Relaxed structures: Ag2HgSiTe4

Films of Ag2HgSiTe4 with (100) faces were cut to different thicknesses. Each has the bulk's composition, and bare surfaces. Indices refer to the conventional cell of the ordered crystal (I-42m). The in-plane lattice was held at the bulk's, and all atoms relaxed.

The (100) surface of Ag2HgSiTe4 (I-42m), 6.3 Å film, relaxed in r2SCAN:
16
Lattice="12.6477 0 0 0 6.3231 0 0 0 19.0054" pbc="T T F"
Te 1.435 1.8 6.312
Te 11.212 4.523 6.312
Si 0 3.162 7.743
Ag 2.359 0.073 8.086
Ag 10.289 6.25 8.086
Hg 6.324 3.162 9.006
Te 4.706 1.063 9.475
Te 11.029 2.098 9.53
Te 1.618 4.225 9.53
Te 7.942 5.26 9.475
Hg 0 0 9.999
Ag 8.683 3.088 10.919
Ag 3.965 3.235 10.919
Si 6.324 0 11.263
Te 7.759 1.361 12.693
Te 4.888 4.962 12.693

The (100) surface of Ag2HgSiTe4 (I-42m), 6.3 Å film, relaxed in PBEsol:
16
Lattice="12.4108 0 0 0 6.2786 0 0 0 19.0054" pbc="T T F"
Te 1.38 1.728 6.31
Te 11.031 4.551 6.31
Si 0 3.139 7.741
Ag 2.332 0.083 8.116
Ag 10.079 6.195 8.116
Hg 6.205 3.139 9.048
Te 4.581 1.044 9.489
Te 10.786 2.095 9.516
Te 1.625 4.183 9.516
Te 7.83 5.235 9.489
Hg 0 0 9.957
Ag 8.537 3.056 10.89
Ag 3.874 3.223 10.89
Si 6.205 0 11.265
Te 7.586 1.412 12.695
Te 4.825 4.867 12.695

The (100) surface of Ag2HgSiTe4 (I-42m), 9.4 Å film, relaxed in r2SCAN:
24
Lattice="12.6477 0 0 0 6.3231 0 0 0 22.1437" pbc="T T F"
Te 1.702 2.181 6.221
Te 10.946 4.142 6.221
Si 0 3.162 7.715
Ag 2.109 0.199 7.838
Ag 10.539 6.124 7.838
Hg 6.324 3.162 9.151
Te 11.175 1.803 9.404
Te 1.473 4.52 9.404
Te 4.602 1.166 9.498
Te 8.046 5.157 9.498
Hg 0 0 11.072
Si 6.324 0 11.072
Ag 3.316 3.162 11.072
Ag 9.332 3.162 11.072
Te 8.046 1.166 12.645
Te 4.602 5.157 12.645
Te 1.473 1.803 12.74
Te 11.175 4.52 12.74
Hg 6.324 3.162 12.992
Ag 10.539 0.199 14.306
Ag 2.109 6.124 14.306
Si 0 3.162 14.429
Te 10.946 2.181 15.923
Te 1.702 4.142 15.923

The (100) surface of Ag2HgSiTe4 (I-42m), 9.4 Å film, relaxed in PBEsol:
24
Lattice="12.4108 0 0 0 6.2786 0 0 0 22.1437" pbc="T T F"
Te 1.685 2.143 6.287
Te 10.725 4.135 6.287
Si 0 3.139 7.782
Ag 2.118 0.229 7.95
Ag 10.292 6.05 7.95
Hg 6.205 3.139 9.208
Te 4.466 1.152 9.491
Te 10.927 1.796 9.456
Te 1.483 4.483 9.456
Te 7.944 5.126 9.491
Hg 0 0 11.072
Si 6.205 0 11.072
Ag 3.341 3.139 11.072
Ag 9.07 3.139 11.072
Te 7.944 1.152 12.653
Te 1.483 1.796 12.688
Te 10.927 4.483 12.688
Te 4.466 5.126 12.653
Hg 6.205 3.139 12.936
Ag 10.292 0.229 14.194
Ag 2.118 6.05 14.194
Si 0 3.139 14.361
Te 10.725 2.143 15.857
Te 1.685 4.135 15.857

The (100) surface of Ag2HgSiTe4 (I-42m), 12.6 Å film, relaxed in r2SCAN:
32
Lattice="12.6477 0 0 0 6.3231 0 0 0 25.2821" pbc="T T F"
Te 1.703 2.15 6.213
Te 10.945 4.173 6.213
Si 0 3.162 7.667
Ag 2.17 0.198 7.866
Ag 10.477 6.125 7.866
Hg 6.324 3.162 9.234
Te 11.169 1.842 9.38
Te 1.478 4.481 9.38
Te 4.658 1.09 9.5
Te 7.989 5.233 9.5
Hg 0 0 10.906
Ag 3.25 3.01 10.977
Ag 9.397 3.314 10.977
Si 6.324 0 11.163
Te 7.869 1.516 12.486
Te 4.779 4.807 12.486
Te 1.545 1.645 12.796
Te 11.103 4.678 12.796
Si 0 3.162 14.119
Ag 9.574 0.152 14.305
Ag 3.073 6.171 14.305
Hg 6.324 3.162 14.376
Te 10.982 2.072 15.783
Te 1.666 4.251 15.783
Te 4.846 1.32 15.902
Te 7.802 5.003 15.902
Hg 0 0 16.048
Ag 8.494 2.964 17.416
Ag 4.153 3.359 17.416
Si 6.324 0 17.615
Te 8.026 1.011 19.069
Te 4.621 5.312 19.069

The (100) surface of Ag2HgSiTe4 (I-42m), 12.6 Å film, relaxed in PBEsol:
32
Lattice="12.4108 0 0 0 6.2786 0 0 0 25.2821" pbc="T T F"
Te 1.708 2.136 6.294
Te 10.702 4.143 6.294
Si 0 3.139 7.744
Ag 2.168 0.235 7.979
Ag 10.243 6.044 7.979
Hg 6.205 3.139 9.321
Te 10.945 1.814 9.442
Te 1.466 4.465 9.442
Te 4.532 1.069 9.511
Te 7.878 5.21 9.511
Hg 0 0 10.991
Ag 3.243 3.008 10.969
Ag 9.168 3.27 10.969
Si 6.205 0 11.184
Te 7.772 1.497 12.521
Te 4.638 4.782 12.521
Te 1.567 1.643 12.761
Te 10.844 4.636 12.761
Si 0 3.139 14.098
Ag 9.448 0.131 14.313
Hg 6.205 3.139 14.291
Ag 2.963 6.148 14.313
Te 4.74 1.326 15.84
Te 10.738 2.07 15.772
Te 1.673 4.208 15.772
Te 7.671 4.953 15.84
Hg 0 0 15.961
Ag 8.373 2.904 17.303
Ag 4.038 3.374 17.303
Si 6.205 0 17.538
Te 7.914 1.003 18.988
Te 4.497 5.275 18.988

The (100) surface of Ag2HgSiTe4 (I-42m), 15.7 Å film, relaxed in r2SCAN:
40
Lattice="12.6477 0 0 0 6.3231 0 0 0 28.4204" pbc="T T F"
Te 1.743 2.222 6.222
Te 10.905 4.101 6.222
Si 0 3.162 7.686
Ag 2.118 0.211 7.819
Ag 10.529 6.112 7.819
Hg 6.324 3.162 9.232
Te 11.208 1.783 9.385
Te 1.44 4.54 9.385
Te 4.643 1.097 9.475
Te 8.004 5.226 9.475
Ag 3.24 3.057 10.914
Ag 9.408 3.266 10.914
Hg 0 0 11.069
Si 6.324 0 11.119
Te 7.876 1.49 12.474
Te 4.772 4.833 12.474
Te 1.561 1.753 12.778
Te 11.086 4.57 12.778
Ag 3.143 0 14.21
Ag 9.505 0 14.21
Si 0 3.162 14.21
Hg 6.324 3.162 14.21
Te 11.086 1.753 15.643
Te 1.561 4.57 15.643
Te 4.772 1.49 15.947
Te 7.876 4.833 15.947
Si 6.324 0 17.301
Hg 0 0 17.351
Ag 9.408 3.057 17.507
Ag 3.24 3.266 17.507
Te 8.004 1.097 18.946
Te 4.643 5.226 18.946
Te 1.44 1.783 19.035
Te 11.208 4.54 19.035
Hg 6.324 3.162 19.188
Ag 10.529 0.211 20.602
Ag 2.118 6.112 20.602
Si 0 3.162 20.734
Te 10.905 2.222 22.199
Te 1.743 4.101 22.199

The (100) surface of Ag2HgSiTe4 (I-42m), 15.7 Å film, relaxed in PBEsol:
40
Lattice="12.4108 0 0 0 6.2786 0 0 0 28.4204" pbc="T T F"
Te 1.739 2.2 6.318
Te 10.672 4.079 6.318
Si 0 3.139 7.781
Ag 2.128 0.247 7.955
Ag 10.283 6.032 7.955
Hg 6.205 3.139 9.337
Te 4.511 1.077 9.494
Te 10.975 1.762 9.466
Te 1.435 4.517 9.466
Te 7.9 5.201 9.494
Ag 3.237 3.046 10.934
Ag 9.174 3.232 10.934
Hg 0 0 11.143
Si 6.205 0 11.143
Te 7.756 1.487 12.513
Te 4.655 4.792 12.513
Te 1.572 1.747 12.77
Te 10.839 4.532 12.77
Ag 3.074 0 14.21
Ag 9.337 0 14.21
Si 0 3.139 14.21
Hg 6.205 3.139 14.21
Te 10.839 1.747 15.651
Te 1.572 4.532 15.651
Te 4.655 1.487 15.908
Te 7.756 4.792 15.908
Hg 0 0 17.278
Si 6.205 0 17.278
Ag 9.174 3.046 17.487
Ag 3.237 3.232 17.487
Te 7.9 1.077 18.927
Te 4.511 5.201 18.927
Te 1.435 1.762 18.955
Te 10.975 4.517 18.955
Hg 6.205 3.139 19.083
Ag 10.283 0.247 20.466
Ag 2.128 6.032 20.466
Si 0 3.139 20.64
Te 10.672 2.2 22.103
Te 1.739 4.079 22.103
